Computed properties of Ga4Al4N4As3P (R3m)

This crystal was built from GaAlNP (R3m; itself made from GaN by substitution) by replacing 75% of the P by As in an ordered pattern.

PBE: plane-wave DFT (Quantum ESPRESSO), gave the structure
MACE-MPA-0: machine-learned potential, relaxed for itself

Computing times, on virtual CPUs of a shared server
Method | k-points | One run
PBE (Quantum ESPRESSO) | 6×6×6 | 6.2 min on 8 CPUs
MACE-MPA-0 | n/a | 1 s on 1 CPU
One run is the wall time to compute the 16-atom cell from scratch, at fixed geometry with those k-points, plus any analysis of its bands, orbitals and charges, which differs between methods.

The density of states is a broadened average over interpolated bands, and can be 20% or more from the value at the Fermi level itself. The formation energy's elemental references include orthorhombic P.

The crystal is trigonal (R3m). Its primitive cell in fractional coordinates:
a, b, c = 7.208, 7.208, 7.286 Å; α, β, γ = 90°, 119.65°, 60°
N 0.7455 0.3772 0.3683
N 0.7454 0.8773 0.3666
N 0.2439 0.3788 0.3666
N 0.2439 0.8773 0.3666
Al 0.5359 0.4821 0.0538
Al 0.5411 0.9794 0.0503
Al 0.0298 0.4908 0.0503
Al 0.0298 0.9794 0.0503
As 0.7471 0.3764 0.8692
As 0.2456 0.3764 0.8692
As 0.2456 0.878 0.8692
P 0.7473 0.8764 0.8709
Ga 0.9743 0.0123 0.4608
Ga 0.9743 0.5135 0.4608
Ga 0.4776 0.0112 0.4664
Ga 0.473 0.5135 0.4608

At 0 K, MACE-MPA-0 finds no imaginary vibration at the zone centre. Its PBE energy of mixing from GaAlNP and GaAlNAs in the R3m structure is +4 meV/atom.

Property | Method and value
Formation energy (eV/atom) | PBE gives −0.259, MACE-MPA-0 gives −0.363
Volume per atom (Å³) | PBE gives 16.82, MACE-MPA-0 gives 16.53
Bulk modulus (GPa) | MACE-MPA-0 gives 86
Density of states within 0.4 eV of E_F (states/eV per atom) | PBE gives 0.13

It has no band gap in PBE.